Relaxed structures: In2S

In In2S, a fraction x of the In atoms was replaced by Tl. Every composition used one cell of 12 atoms with 8 of these sites, and the atoms and the lattice relaxed.

In2S (P-3m1), relaxed in r2SCAN (our DFT code):
{"group": "P-3m1", "cell": {"a": 4.02, "c": 5.477}, "sites": [["In", "2d", "1/3", "2/3", 0.3], ["S", "1a", 0, 0, 0]]}

In2S (P-3m1), relaxed in SCAN+rVV10 (VASP):
{"group": "P-3m1", "cell": {"a": 4.0, "c": 5.431}, "sites": [["In", "2d", "1/3", "2/3", 0.3008], ["S", "1a", 0, 0, 0]]}

In2S (P-3m1), relaxed in HSE06 (our DFT code):
{"group": "P-3m1", "cell": {"a": 4.036, "c": 5.565}, "sites": [["In", "2d", "1/3", "2/3", 0.7055], ["S", "1a", 0, 0, 0]]}

Tl3In5S4 (P3m1), relaxed in PBEsol (our DFT code):
{"group": "P3m1", "cell": {"a": 7.861, "c": 5.794}, "sites": [["In", "1a", 0, 0, 0.7022], ["In", "1b", "1/3", "2/3", 0.267], ["In", "3d", 0.3337, 0.1668, 0.2861], ["S", "1c", "2/3", "1/3", 0.0188], ["S", "3d", 0.1585, 0.3171, 0.0278], ["Tl", "3d", 0.0003, 0.5001, 0.6901]]}

Tl3In5S4 (P3m1), relaxed in SCAN+rVV10 (VASP):
{"group": "P3m1", "cell": {"a": 8.047, "c": 5.77}, "sites": [["In", "1a", 0, 0, 0.7442], ["In", "1c", "2/3", "1/3", 0.288], ["In", "3d", 0.0018, 0.5009, 0.7133], ["S", "1b", "1/3", "2/3", 0.9996], ["S", "3d", 0.3589, 0.1794, 0.9632], ["Tl", "3d", 0.1679, 0.3358, 0.313]]}

Tl3In5S4 (P3m1), relaxed in HSE06 (our DFT code):
{"group": "P3m1", "cell": {"a": 8.12, "c": 6.0}, "sites": [["In", "1a", 0, 0, 0.2542], ["In", "1c", "2/3", "1/3", 0.7337], ["In", "3d", 0.0104, 0.5052, 0.2739], ["S", "1b", "1/3", "2/3", 0.9824], ["S", "3d", 0.3568, 0.1784, 0.0425], ["Tl", "3d", 0.1664, 0.3329, 0.6935]]}

TlInS (P3m1), relaxed in r2SCAN (our DFT code):
{"group": "P3m1", "cell": {"a": 4.046, "c": 6.007}, "sites": [["In", "1b", "1/3", "2/3", 0.269], ["S", "1a", 0, 0, 0.037], ["Tl", "1c", "2/3", "1/3", 0.694]]}

TlInS (P3m1), relaxed in PBEsol (our DFT code):
{"group": "P3m1", "cell": {"a": 3.931, "c": 5.871}, "sites": [["In", "1b", "1/3", "2/3", 0.2777], ["S", "1a", 0, 0, 0.0334], ["Tl", "1c", "2/3", "1/3", 0.6889]]}

TlInS (P3m1), relaxed in SCAN+rVV10 (VASP):
{"group": "P3m1", "cell": {"a": 3.985, "c": 5.927}, "sites": [["In", "1b", "1/3", "2/3", 0.7248], ["S", "1a", 0, 0, 0.9628], ["Tl", "1c", "2/3", "1/3", 0.3124]]}

TlInS (P3m1), relaxed in HSE06 (our DFT code):
{"group": "P3m1", "cell": {"a": 4.063, "c": 6.086}, "sites": [["In", "1b", "1/3", "2/3", 0.2647], ["S", "1a", 0, 0, 0.0344], ["Tl", "1c", "2/3", "1/3", 0.7009]]}

Tl7InS4 (P3m1), relaxed in PBEsol (our DFT code) (doubtful: it relaxed to a cell whose proportions differ from the given one's by over 8%):
{"group": "P3m1", "cell": {"a": 8.29, "c": 5.736}, "sites": [["In", "1b", "1/3", "2/3", 0.2692], ["S", "1c", "2/3", "1/3", 0.0354], ["S", "3d", 0.177, 0.354, 0.9984], ["Tl", "1a", 0, 0, 0.7357], ["Tl", "3d", 0.327, 0.1635, 0.2803], ["Tl", "3d", 0.501, 0.0021, 0.7079]]}

Tl7InS4 (P3m1), relaxed in SCAN+rVV10 (VASP):
{"group": "P3m1", "cell": {"a": 8.286, "c": 5.907}, "sites": [["In", "1b", "1/3", "2/3", 0.2641], ["S", "1c", "2/3", "1/3", 0.0455], ["S", "3d", 0.1782, 0.3564, 0.9954], ["Tl", "1a", 0, 0, 0.7392], ["Tl", "3d", 0.3238, 0.1619, 0.2769], ["Tl", "3d", 0.5028, 0.0056, 0.7115]]}

Tl7InS4 (P3m1), relaxed in HSE06 (our DFT code):
{"group": "P3m1", "cell": {"a": 8.311, "c": 6.433}, "sites": [["In", "1a", 0, 0, 0.7646], ["S", "1b", "1/3", "2/3", 0.9509], ["S", "3d", 0.3177, 0.1588, 0.0104], ["Tl", "1c", "2/3", "1/3", 0.2557], ["Tl", "3d", 0.1741, 0.3481, 0.2631], ["Tl", "3d", 0.5062, 0.0125, 0.736]]}

Tl2S (P-3m1), relaxed in SCAN+rVV10 (VASP):
{"group": "P-3m1", "cell": {"a": 4.182, "c": 5.936}, "sites": [["S", "1a", 0, 0, 0], ["Tl", "2d", "1/3", "2/3", 0.2742]]}
